Trigonal AuBiSSe from first principles

This crystal was derived from AuInSSe (R3m; itself made from HgS by substitution) by replacing In by Sb, then replacing Sb by Bi.

Method
PBE+D3(BJ): plane-wave DFT (GPAW), gave the structure

Computing times, on virtual CPUs of a shared server
Method | k-points | One run
PBE+D3(BJ) (GPAW) | 11×11×11 | 3 min on 4 CPUs
r2SCAN+D4 (VASP) | 11×11×11 | not given
One run is the wall time to compute the 4-atom cell from scratch, at fixed geometry with those k-points, plus any analysis of its bands, orbitals and charges, which differs between methods.

A machine-learned potential finds that this structure, once disturbed, distorts and gains at least 138 meV per atom. The density of states is a broadened average over interpolated bands, and can be 20% or more from the value at the Fermi level itself. The formation energy's elemental references include the S8 molecule. The Fermi velocity is from interpolated bands, which at times puts it 10 to 20% too low.

Structure
The crystal is trigonal, R3m (No. 160, hexagonal axes), with a = 4.214 Å, c = 21.040 Å. Its sites are S 3a (0, 0, 0.8501); Se 3a (0, 0, 0.3861); Bi 3a (0, 0, 0.9814); Au 3a (0, 0, 0.5324).

Properties
Method | Formation energy (eV/atom) | Volume per atom (Å³) | Density of states at E_F (states/eV per atom) | Mean Fermi velocity (10⁵ m/s)
PBE+D3(BJ) | −0.024 | 26.97 | 0.26 | 4.1

It has no band gap in PBE+D3(BJ).